Computed properties of Ni6TiSi3Ge (Amm2)

Ni6TiSi3Ge was built from Ni6ZrGe4 (P-6m2) by replacing Zr by Ti, then replacing 75% of the Ge by Si in an ordered pattern.

Method
Our DFT code relaxed the cell in r2SCAN, with our DFT code's soft PAW datasets, plane waves to 500 eV, Gaussian smearing of 0.1 eV. A copy was also relaxed with the hybrid HSE06 (our DFT code), PBEsol (our DFT code) and the machine-learned potential MACE-MPA-0.

Computing times, on virtual CPUs of a shared AMD EPYC server
Method | k-points | One run
r2SCAN (our DFT code) | 6×6×10 | 2.3 min on 1 CPU
r2SCAN (VASP) | 6×6×10 | not given
PBEsol (our DFT code) | 6×6×10 | 92 s on 1 CPU
LAK (VASP) | 6×6×10 | not given
r2SCAN-L (VASP) | 6×6×10 | not given
HSE06 (our DFT code) | 6×6×10 | 1.8 min on 8 CPUs
HSEsol (our DFT code) | 6×6×10 | 1.9 min on 8 CPUs
MACE-MPA-0 | n/a | under 1 s on 1 CPU
One run is the wall time to compute the 11-atom cell from scratch, at fixed geometry with those k-points, plus any analysis of its bands, orbitals and charges, which differs between methods.

The properties listed below are for a state with no moment on Ni. HSE06 tends to make a metal's bands too wide and its moments too large, so a GGA is often nearer to measurement. The density of states is a broadened average over interpolated bands, and can be 20% or more from the value at the Fermi level itself.

Structure
The crystal is orthorhombic (Amm2). Its primitive cell in POSCAR format:
Ni6TiSi3Ge
1.0
6.5768 0 0
-3.2884 5.7189 0
0 0 3.503
Ni Si Ge Ti
6 3 1 1
Direct
0.5219 0.4542 0
0.9323 0.4542 0
0.5341 0.0682 0
0.2086 0.8026 0.5
0.594 0.8026 0.5
0.2003 0.4005 0.5
0.3328 0.6657 0
0.8104 0.1862 0.5
0.3757 0.1862 0.5
0.8152 0.6303 0.5
0.008 0.0161 0

Properties
Property | Method and value
Formation energy (eV/atom) | r2SCAN gives −0.533, HSE06 gives −0.575, PBEsol gives −0.614, MACE-MPA-0 gives −0.546
Volume per atom (Å³) | r2SCAN gives 11.98, HSE06 gives 11.88, PBEsol gives 11.90, MACE-MPA-0 gives 12.27
Bulk modulus (GPa) | MACE-MPA-0 gives 165
Density of states within 0.4 eV of E_F (states/eV per atom) | r2SCAN gives 0.52, HSE06 gives 0.36, PBEsol gives 0.55

It has no band gap in r2SCAN, and the states at the Fermi level are mainly Ni d and Ti d. It has none in HSE06 or HSEsol either.

Stability
At 0 K, MACE-MPA-0 finds no imaginary vibration in a supercell of 22 atoms. Its r2SCAN energy of mixing from Ni6TiGe4 and Ni6TiSi4 in the P-6m2 structure is −6 meV/atom.